Relaxed structures: GeC

One point defect at a time was put into GeC: C vacancy (site 5 of 5); Ge vacancy (site 3 of 5); Ge vacancy (site 4 of 5). The perfect cell has 30 atoms. Its lattice was held, and the atoms relaxed.

GeC (R3m), relaxed in PBEsol (VASP):
{"group": "R3m", "cell": {"a": 3.223, "c": 39.591}, "sites": [["C", "3a", 0, 0, 0.0001], ["C", "3a", 0, 0, 0.1335], ["C", "3a", 0, 0, 0.3999], ["C", "3a", 0, 0, 0.5999], ["C", "3a", 0, 0, 0.8667], ["Ge", "3a", 0, 0, 0.05], ["Ge", "3a", 0, 0, 0.1834], ["Ge", "3a", 0, 0, 0.4501], ["Ge", "3a", 0, 0, 0.65], ["Ge", "3a", 0, 0, 0.9166]]}

A neutral C vacancy (site 5 of 5) in GeC (R3m), 30-atom cell, relaxed in PBEsol (VASP):
29
Lattice="-4.8341 -2.791 0 -4.8341 2.791 0 1.6114 -0.9303 -13.1969" pbc="T T T"
C -4.87 -0.95 -13.194
C -1.612 -0.889 -13.194
Ge -3.16 1.825 -11.273
Ge -4.811 -0.954 -11.226
Ge -1.579 -0.939 -11.226
C -3.191 -1.881 -10.588
C -4.8 0.913 -10.588
C -1.569 0.906 -10.548
Ge -3.208 -1.876 -8.587
Ge -4.813 0.925 -8.587
Ge -1.598 0.922 -8.57
C -4.819 -0.935 -7.92
C -1.599 -0.941 -7.92
C -3.209 1.853 -7.911
Ge -4.836 -0.926 -5.937
Ge -1.616 -0.931 -5.937
Ge -3.224 1.861 -5.933
C -6.45 0.006 -5.267
C -3.23 0.001 -5.267
C -0.004 0.002 -5.29
Ge -6.467 0.018 -3.278
Ge -3.249 0.009 -3.278
Ge -0.018 0.01 -3.317
C -1.628 0.94 -2.665
C -3.256 -1.854 -2.622
C -4.856 0.956 -2.622
Ge -1.568 0.905 -0.688
Ge -3.326 -1.85 -0.612
Ge -4.895 1.014 -0.612

A neutral Ge vacancy (site 4 of 5) in GeC (R3m), 30-atom cell, spin-polarized, relaxed in PBEsol (VASP):
29
Lattice="-4.8341 -2.791 0 -4.8341 2.791 0 1.6114 -0.9303 -13.1969" pbc="T T T"
C -4.832 -0.93 -13.189
C -1.611 -0.933 -13.189
C 1.61 -0.929 -13.183
Ge -4.832 -0.931 -11.215
Ge -1.61 -0.932 -11.215
Ge -3.223 1.861 -11.204
C -3.222 -1.855 -10.566
C -4.839 0.927 -10.566
C -1.605 0.927 -10.569
Ge -3.221 -1.862 -8.564
Ge -4.833 0.93 -8.564
Ge -1.61 0.93 -8.567
C -3.221 1.859 -8.072
C -4.833 -0.931 -7.929
C -1.61 -0.93 -7.929
Ge -4.836 -0.929 -5.979
Ge -1.614 -0.929 -5.979
C -3.225 -0.167 -5.225
C -6.302 0.086 -5.225
C -0.15 0.086 -5.222
Ge -6.455 -0.005 -3.309
Ge -3.224 0.011 -3.309
Ge 0.008 -0.005 -3.307
C -3.223 -1.866 -2.63
C -4.83 0.933 -2.63
C -1.617 0.933 -2.631
Ge -3.224 -1.864 -0.648
Ge -4.832 0.933 -0.648
Ge -1.612 0.931 -0.649
